Relaxed structures: Cs4BiTaCl12

Biaxial strain was applied to Cs4BiTaCl12 in the (0001) plane. Positive strain is tensile. Indices refer to the conventional cell of the ordered crystal (R-3m). The atoms and the rest of the lattice relaxed, so that the only stress is the imposed one.

Cs4BiTaCl12 (R-3m), -1% biaxial strain in the (0001) plane, relaxed in PBE:
{"group": "R-3m", "cell": {"a": 7.694, "c": 38.937}, "sites": [["Bi", "3b", 0, 0, 0.5], ["Cl", "18h", 0.0045, 0.5022, 0.1246], ["Cl", "18h", 0.0419, 0.5209, 0.6316], ["Cs", "6c", 0, 0, 0.1371], ["Cs", "6c", 0, 0, 0.3892], ["Ta", "3a", 0, 0, 0]]}

Cs4BiTaCl12 (R-3m), -0.5% biaxial strain in the (0001) plane, relaxed in PBE (doubtful):
{"group": "R-3m", "cell": {"a": 7.733, "c": 38.763}, "sites": [["Bi", "3b", 0, 0, 0.5], ["Cl", "18h", 0.0056, 0.5028, 0.1245], ["Cl", "18h", 0.0433, 0.5217, 0.6314], ["Cs", "6c", 0, 0, 0.1373], ["Cs", "6c", 0, 0, 0.3888], ["Ta", "3a", 0, 0, 0]]}

Cs4BiTaCl12 (R-3m), +0.5% biaxial strain in the (0001) plane, relaxed in PBE (doubtful):
{"group": "R-3m", "cell": {"a": 7.811, "c": 38.426}, "sites": [["Bi", "3b", 0, 0, 0.5], ["Cl", "18h", 0.0079, 0.504, 0.1243], ["Cl", "18h", 0.0462, 0.5231, 0.6311], ["Cs", "6c", 0, 0, 0.1378], ["Cs", "6c", 0, 0, 0.388], ["Ta", "3a", 0, 0, 0]]}

Cs4BiTaCl12 (R-3m), +1% biaxial strain in the (0001) plane, relaxed in PBE (doubtful):
{"group": "R-3m", "cell": {"a": 7.85, "c": 38.267}, "sites": [["Bi", "3b", 0, 0, 0.5], ["Cl", "18h", 0.009, 0.5045, 0.1242], ["Cl", "18h", 0.0476, 0.5238, 0.6309], ["Cs", "6c", 0, 0, 0.1381], ["Cs", "6c", 0, 0, 0.3877], ["Ta", "3a", 0, 0, 0]]}

Cs4BiTaCl12 (R-3m), +1% biaxial strain in the (0001) plane, other dimensions held, relaxed in PBE (doubtful):
{"group": "R-3m", "cell": {"a": 7.85, "c": 38.624}, "sites": [["Bi", "3b", 0, 0, 0.5], ["Cl", "18h", 0.0091, 0.5046, 0.1246], ["Cl", "18h", 0.0476, 0.5238, 0.6313], ["Cs", "6c", 0, 0, 0.1383], ["Cs", "6c", 0, 0, 0.3886], ["Ta", "3a", 0, 0, 0]]}
